Nb4V2C3 (C2/m)

The starting structure is that of Nb2C (P-3m1), with 1/3 of the Nb replaced by V in one ordered arrangement.

We optimised the atoms and lattice with plane-wave PBE, keeping the symmetry. We then ran r2SCAN on the result. For comparison we relaxed it with the machine-learned potential MACE-MPA-0.

Computing times, on virtual CPUs of a shared Intel Xeon (Granite Rapids) server
Method | k-points | One run
PBE | 10×6×10 | 2.3 min on 2 CPUs
r2SCAN | 10×6×10 | 3.7 min on 1 CPU
MACE-MPA-0 | n/a | under 1 s on 1 CPU
One run is the wall time to compute the 9-atom cell from scratch, at fixed geometry with those k-points, plus any analysis of its bands, orbitals and charges, which differs between methods.

The density of states is a broadened average over interpolated bands, and can be 20% or more from the value at the Fermi level itself. The formation energy's elemental references include diamond-cubic C.

data_Nb4V2C3
_symmetry_space_group_name_H-M 'C2/m'
_symmetry_Int_Tables_number 12
_cell_length_a 15.905
_cell_length_b 3.064
_cell_length_c 4.874
_cell_angle_alpha 90
_cell_angle_beta 90.97
_cell_angle_gamma 90
loop_
_atom_site_label
_atom_site_fract_x
_atom_site_fract_y
_atom_site_fract_z
C1 0.828 0 0.0089
C2 0 0.5 0
V1 0.2779 0 0.2385
Nb1 0.6167 0 0.2523
Nb2 0.0564 0 0.7467

Property | PBE | MACE-MPA-0 | r2SCAN
Formation energy (eV/atom) | −0.488 | −0.456 | n/a
Volume per atom (Å³) | 13.19 | 13.15 | n/a
Density of states at E_F (states/eV per atom) | 0.56 | n/a | 0.43
Highest phonon at Γ (cm⁻¹) | 648 | 609 | n/a

It has no band gap in PBE, and the states at the Fermi level are mainly Nb d and V d.

At 0 K, PBE finds it unstable against strain.